Relaxed structures: TiCu3O4

One point defect at a time was put into TiCu3O4: O vacancy (3-fold site); Cu vacancy (site 1 of 3); Cu vacancy (site 3 of 3). The perfect cell has 32 atoms. Its lattice was held, and the atoms relaxed.

TiCu3O4 (P2/m), spin-polarized, relaxed in r2SCAN:
{"group": "P2/m", "cell": {"a": 5.461, "b": 2.954, "c": 5.987, "beta": 108.7}, "sites": [["Cu", "1a", 0, 0, 0], ["Cu", "1e", 0.5, 0.5, 0], ["Cu", "1f", 0, 0.5, 0.5], ["O", "2m", 0.1151, 0, 0.3291], ["O", "2n", 0.4485, 0.5, 0.6901], ["Ti", "1g", 0.5, 0, 0.5]]}

TiCu3O4 (P2/m), spin-polarized, relaxed in PBEsol:
{"group": "P2/m", "cell": {"a": 5.39, "b": 2.949, "c": 5.961, "beta": 107.96}, "sites": [["Cu", "1a", 0, 0, 0], ["Cu", "1e", 0.5, 0.5, 0], ["Cu", "1f", 0, 0.5, 0.5], ["O", "2m", 0.1138, 0, 0.3258], ["O", "2n", 0.4451, 0.5, 0.6901], ["Ti", "1g", 0.5, 0, 0.5]]}

A neutral O vacancy (3-fold site) in TiCu3O4 (P2/m), 32-atom cell, spin-polarized, relaxed in r2SCAN:
31
Lattice="3.5394 0 5.6723 -5.4611 5.9083 -0.0023 -5.4611 -5.9083 -0.0023" pbc="T T T"
Cu -8.33 1.477 0.015
Cu -5.379 -0.003 0.062
Cu -5.379 2.957 0.062
O -3.006 -1.406 1.675
O -2.99 1.477 1.735
O -3.006 4.36 1.675
O -3.14 -4.431 1.798
O -5.468 -2.914 1.846
O -0.007 -0.04 1.848
O -5.444 0.026 1.922
O -5.444 2.928 1.922
Ti -3.749 -2.816 2.623
Ti -3.749 5.77 2.623
Cu -6.457 1.477 2.843
Cu -0.968 -1.546 2.878
Cu -6.429 -1.408 2.876
Ti -3.568 0.065 2.882
Ti -3.568 2.889 2.882
Cu -0.615 1.477 3.337
O -2.023 -3.007 3.783
O -4.337 -1.488 3.847
O -7.484 0.053 3.781
O -4.337 4.442 3.847
O -1.927 -0.095 3.876
O -1.927 3.049 3.876
O -4.268 1.477 3.973
Cu 0.659 1.477 5.472
Cu -2.063 -3.037 5.649
Cu -4.611 -1.717 5.59
Cu 0.85 -1.238 5.592
Cu 3.398 0.083 5.652

A neutral O vacancy (3-fold site) in TiCu3O4 (P2/m), 32-atom cell, spin-polarized, relaxed in PBEsol:
31
Lattice="3.5213 0 5.6892 -5.3902 5.8989 -0.0291 -5.3902 -5.8989 -0.0291" pbc="T T T"
Cu -5.242 0.041 0.057
Cu -5.242 2.909 0.057
O -2.914 -1.359 1.63
O -2.914 4.308 1.63
O -3.036 -4.424 1.771
O -5.377 -2.953 1.825
O -2.887 1.475 1.752
O -5.344 0.041 1.903
O 0.013 0.004 1.854
O -5.344 2.909 1.903
Ti -3.635 -2.784 2.539
Ti -9.026 -0.165 2.51
Cu -6.366 1.475 2.827
Cu -0.944 -1.556 2.913
Cu -6.335 -1.393 2.884
Ti -3.505 0.07 2.888
Ti -3.505 2.88 2.888
Cu -0.68 1.475 3.204
O -2.029 -3.03 3.805
O -4.261 -1.512 3.8
O -7.419 0.08 3.776
O -4.261 4.462 3.8
O -1.867 -0.082 3.91
O -1.867 3.031 3.91
O -4.218 1.475 3.965
Cu -4.542 -1.78 5.532
Cu 0.546 1.475 5.509
Cu 0.848 -1.169 5.561
Cu -4.854 1.475 5.635
Cu -2.002 -3.083 5.657
Cu 3.388 0.133 5.686

A neutral Cu vacancy (site 1 of 3) in TiCu3O4 (P2/m), 32-atom cell, spin-polarized, relaxed in r2SCAN:
{"group": "C2/m", "cell": {"a": 10.922, "b": 11.817, "c": 6.686, "beta": 121.99}, "sites": [["Cu", "2b", 0, 0.5, 0], ["Cu", "4g", 0, 0.2574, 0], ["Cu", "8j", 0.2481, 0.3714, 0.9974], ["Cu", "8j", 0.2491, 0.3759, 0.4933], ["O", "4i", 0.103, 0.5, 0.3232], ["O", "4i", 0.1196, 0, 0.3674], ["O", "8j", 0.109, 0.2522, 0.3289], ["O", "8j", 0.1162, 0.1291, 0.6981], ["O", "8j", 0.122, 0.376, 0.6879], ["Ti", "2c", 0, 0, 0.5], ["Ti", "2d", 0, 0.5, 0.5], ["Ti", "4h", 0, 0.2494, 0.5]]}

A neutral Cu vacancy (site 1 of 3) in TiCu3O4 (P2/m), 32-atom cell, spin-polarized, relaxed in PBEsol:
{"group": "C2/m", "cell": {"a": 10.781, "b": 11.798, "c": 6.691, "beta": 122.06}, "sites": [["Cu", "2b", 0, 0.5, 0], ["Cu", "4g", 0, 0.2617, 0], ["Cu", "8j", 0.2405, 0.3704, 0.0006], ["Cu", "8j", 0.2496, 0.3757, 0.4951], ["O", "4i", 0.1051, 0.5, 0.3232], ["O", "4i", 0.1197, 0, 0.3638], ["O", "8j", 0.11, 0.2525, 0.3275], ["O", "8j", 0.1172, 0.1287, 0.698], ["O", "8j", 0.1221, 0.376, 0.6894], ["Ti", "2c", 0, 0, 0.5], ["Ti", "2d", 0, 0.5, 0.5], ["Ti", "4h", 0, 0.2494, 0.5]]}

A neutral Cu vacancy (site 3 of 3) in TiCu3O4 (P2/m), 32-atom cell, spin-polarized, relaxed in r2SCAN:
{"group": "C2/m", "cell": {"a": 10.922, "b": 11.817, "c": 6.686, "beta": 121.99}, "sites": [["Cu", "2a", 0, 0, 0], ["Cu", "2b", 0, 0.5, 0], ["Cu", "2c", 0, 0, 0.5], ["Cu", "4g", 0, 0.2522, 0], ["Cu", "4h", 0, 0.2443, 0.5], ["Cu", "8j", 0.2455, 0.1254, 0.9804], ["O", "4i", 0.1211, 0.5, 0.3173], ["O", "4i", 0.1387, 0, 0.3037], ["O", "8j", 0.1209, 0.2503, 0.3147], ["O", "8j", 0.1378, 0.1174, 0.6587], ["O", "8j", 0.1542, 0.358, 0.6994], ["Ti", "8j", 0.2332, 0.3765, 0.5198]]}

A neutral Cu vacancy (site 3 of 3) in TiCu3O4 (P2/m), 32-atom cell, spin-polarized, relaxed in PBEsol:
{"group": "C2/m", "cell": {"a": 10.781, "b": 11.798, "c": 6.691, "beta": 122.06}, "sites": [["Cu", "2a", 0, 0, 0], ["Cu", "2b", 0, 0.5, 0], ["Cu", "2c", 0, 0, 0.5], ["Cu", "4g", 0, 0.2513, 0], ["Cu", "4h", 0, 0.2462, 0.5], ["Cu", "8j", 0.2474, 0.1249, 0.98], ["O", "4i", 0.1192, 0.5, 0.3169], ["O", "4i", 0.1365, 0, 0.3053], ["O", "8j", 0.1199, 0.2503, 0.3142], ["O", "8j", 0.1391, 0.1187, 0.6598], ["O", "8j", 0.1547, 0.3593, 0.7021], ["Ti", "8j", 0.2327, 0.3764, 0.5188]]}
